Relaxed structures: Rb2KTlBr4

One point defect at a time was put into Rb2KTlBr4: Br vacancy (next to 2 K, 3 Rb and 1 Tl); Rb vacancy (site 2 of 2). The perfect cell has 32 atoms. Its lattice was held, and the atoms relaxed.

Rb2KTlBr4 (P2/m), relaxed in r2SCAN:
{"group": "P2/m", "cell": {"a": 8.299, "b": 4.798, "c": 8.324, "beta": 109.43}, "sites": [["Br", "2m", 0.2611, 0, 0.7559], ["Br", "2n", 0.2591, 0.5, 0.2503], ["K", "1e", 0.5, 0.5, 0], ["Rb", "1a", 0, 0, 0], ["Rb", "1f", 0, 0.5, 0.5], ["Tl", "1g", 0.5, 0, 0.5]]}

Rb2KTlBr4 (P2/m), relaxed in PBEsol:
{"group": "P2/m", "cell": {"a": 8.195, "b": 4.737, "c": 8.209, "beta": 109.44}, "sites": [["Br", "2m", 0.2614, 0, 0.7546], ["Br", "2n", 0.2602, 0.5, 0.2521], ["K", "1e", 0.5, 0.5, 0], ["Rb", "1a", 0, 0, 0], ["Rb", "1f", 0, 0.5, 0.5], ["Tl", "1g", 0.5, 0, 0.5]]}

Rb2KTlBr4 (P2/m), relaxed in r2SCAN+rVV10:
{"group": "P2/m", "cell": {"a": 8.201, "b": 4.741, "c": 8.235, "beta": 109.42}, "sites": [["Br", "2m", 0.2613, 0, 0.7563], ["Br", "2n", 0.2591, 0.5, 0.25], ["K", "1e", 0.5, 0.5, 0], ["Rb", "1a", 0, 0, 0], ["Rb", "1f", 0, 0.5, 0.5], ["Tl", "1g", 0.5, 0, 0.5]]}

A neutral Br vacancy (next to 2 K, 3 Rb and 1 Tl) in Rb2KTlBr4 (P2/m), 32-atom cell, spin-polarized, relaxed in r2SCAN:
31
Lattice="0 -9.5959 0 5.5307 -4.798 7.8497 -11.0678 0 7.8505" pbc="T T T"
Rb -1.357 -7.155 3.894
Rb -1.357 -2.441 3.894
Tl 2.384 -9.596 4.225
Br -4.187 -7.204 5.85
Br -4.187 -2.392 5.85
Br 4.055 -12.025 5.935
Br -8.236 -9.596 5.876
Br 4.055 -7.167 5.935
Br -8.197 -4.798 5.919
Br 0.058 -4.798 5.971
Rb -2.714 -9.596 7.793
K 1.44 -12.072 7.901
Rb -11.012 -9.596 7.869
K -6.917 -7.232 7.859
K 1.44 -7.12 7.901
Rb -2.8 -4.798 7.863
K -6.917 -2.364 7.859
Br -5.472 -9.596 9.621
Br 2.683 -9.596 9.724
Br -1.29 -11.984 9.778
Br -9.618 -7.169 9.82
Br -1.29 -7.208 9.778
Br -5.629 -4.798 9.754
Br 2.74 -4.798 9.817
Br -9.618 -2.427 9.82
Rb -4.213 -11.952 11.745
Rb -4.213 -7.24 11.745
Tl -0.015 -9.596 11.78
Tl -8.283 -4.798 11.763
Tl -0.029 -4.798 11.781
Rb -5.515 -9.596 15.664

A neutral Br vacancy (next to 2 K, 3 Rb and 1 Tl) in Rb2KTlBr4 (P2/m), 32-atom cell, spin-polarized, relaxed in PBEsol:
31
Lattice="0 -9.475 0 5.462 -4.7375 7.742 -10.9271 0 7.7405" pbc="T T T"
Rb -1.35 -7.076 3.842
Rb -1.35 -2.399 3.842
Tl 2.447 -9.475 4.094
Br 4.003 -11.859 5.826
Br -8.12 -9.475 5.793
Br -4.143 -7.112 5.763
Br 4.003 -7.09 5.826
Br -8.09 -4.737 5.83
Br -4.143 -2.363 5.763
Br 0.066 -4.737 5.862
Rb -10.884 -9.475 7.748
Rb -2.715 -9.475 7.72
K -6.825 -7.134 7.747
K -6.825 -2.341 7.747
K 1.408 -11.901 7.778
K 1.408 -7.049 7.778
Rb -2.755 -4.737 7.75
Br -5.458 -9.475 9.546
Br 2.651 -9.475 9.605
Br -5.559 -4.737 9.633
Br -1.271 -11.835 9.663
Br -9.485 -7.092 9.699
Br -1.271 -7.115 9.663
Br 2.69 -4.737 9.668
Br -9.485 -2.383 9.699
Rb -4.142 -11.811 11.589
Tl -0.007 -9.475 11.615
Rb -4.142 -7.139 11.589
Tl -8.184 -4.737 11.606
Tl -0.016 -4.737 11.615
Rb -5.442 -9.475 15.46

A neutral Br vacancy (next to 2 K, 3 Rb and 1 Tl) in Rb2KTlBr4 (P2/m), 32-atom cell, spin-polarized, relaxed in r2SCAN+rVV10:
31
Lattice="0 -9.4829 0 5.4647 -4.7415 7.7664 -10.9378 0 7.7686" pbc="T T T"
Rb -1.339 -7.086 3.86
Rb -1.339 -2.397 3.86
Tl 2.37 -9.483 4.175
Br -8.141 -9.483 5.814
Br -4.145 -7.118 5.792
Br -4.145 -2.365 5.792
Br 4.013 -11.875 5.869
Br 4.013 -7.091 5.869
Br -8.097 -4.741 5.864
Br 0.056 -4.741 5.904
Rb -2.682 -9.483 7.709
K 1.408 -11.908 7.801
Rb -10.887 -9.483 7.783
K -6.833 -7.145 7.772
K 1.408 -7.058 7.801
Rb -2.77 -4.741 7.78
K -6.833 -2.338 7.772
Br -5.437 -9.483 9.541
Br 2.661 -9.483 9.631
Br -1.283 -11.843 9.677
Br -9.491 -7.095 9.719
Br -1.283 -7.123 9.677
Br -5.564 -4.741 9.653
Br 2.694 -4.741 9.693
Br -9.491 -2.388 9.719
Rb -4.158 -11.812 11.625
Rb -4.158 -7.154 11.625
Tl -8.185 -4.741 11.646
Tl -0.027 -4.741 11.648
Tl -0.011 -9.483 11.653
Rb -5.444 -9.483 15.512

A neutral Rb vacancy (site 2 of 2) in Rb2KTlBr4 (P2/m), 32-atom cell, spin-polarized, relaxed in r2SCAN:
{"group": "C2/m", "cell": {"a": 19.205, "b": 9.596, "c": 13.569, "beta": 90.18}, "sites": [["Br", "4i", 0.008, 0.5, 0.7545], ["Br", "4i", 0.0124, 0, 0.7601], ["Br", "4i", 0.2494, 0.5, 0.7467], ["Br", "4i", 0.2495, 0, 0.7453], ["Br", "8j", 0.1208, 0.2506, 0.9996], ["Br", "8j", 0.1336, 0.2631, 0.5122], ["K", "2a", 0, 0, 0], ["K", "2b", 0, 0.5, 0], ["K", "4i", 0.2431, 0, 0.4998], ["Rb", "2d", 0, 0.5, 0.5], ["Rb", "4i", 0.2499, 0, 0.9995], ["Rb", "8j", 0.1192, 0.2454, 0.2584], ["Tl", "8j", 0.1271, 0.2471, 0.7447]]}

A neutral Rb vacancy (site 2 of 2) in Rb2KTlBr4 (P2/m), 32-atom cell, spin-polarized, relaxed in PBEsol:
{"group": "C2/m", "cell": {"a": 18.95, "b": 9.475, "c": 13.391, "beta": 90.11}, "sites": [["Br", "4i", 0.0091, 0.5, 0.7542], ["Br", "4i", 0.0131, 0, 0.76], ["Br", "4i", 0.2483, 0.5, 0.7471], ["Br", "4i", 0.2489, 0, 0.7456], ["Br", "8j", 0.121, 0.2504, 0.9985], ["Br", "8j", 0.1337, 0.2635, 0.5131], ["K", "2a", 0, 0, 0], ["K", "2b", 0, 0.5, 0], ["K", "4i", 0.2429, 0, 0.4998], ["Rb", "2d", 0, 0.5, 0.5], ["Rb", "4i", 0.2499, 0, 0.9994], ["Rb", "8j", 0.1192, 0.2453, 0.2584], ["Tl", "8j", 0.1273, 0.2471, 0.7452]]}

A neutral Rb vacancy (site 2 of 2) in Rb2KTlBr4 (P2/m), 32-atom cell, spin-polarized, relaxed in r2SCAN+rVV10:
{"group": "C2/m", "cell": {"a": 18.993, "b": 9.483, "c": 13.416, "beta": 90.25}, "sites": [["Br", "4i", 0.0084, 0.5, 0.7551], ["Br", "4i", 0.0123, 0, 0.7585], ["Br", "4i", 0.2491, 0.5, 0.7469], ["Br", "4i", 0.2496, 0.5, 0.255], ["Br", "8j", 0.1206, 0.2503, 0], ["Br", "8j", 0.1333, 0.2615, 0.5124], ["K", "2a", 0, 0, 0], ["K", "2b", 0, 0.5, 0], ["K", "4i", 0.2435, 0, 0.4996], ["Rb", "2d", 0, 0.5, 0.5], ["Rb", "4i", 0.25, 0, 0.9991], ["Rb", "8j", 0.119, 0.2452, 0.2589], ["Tl", "8j", 0.1275, 0.247, 0.746]]}
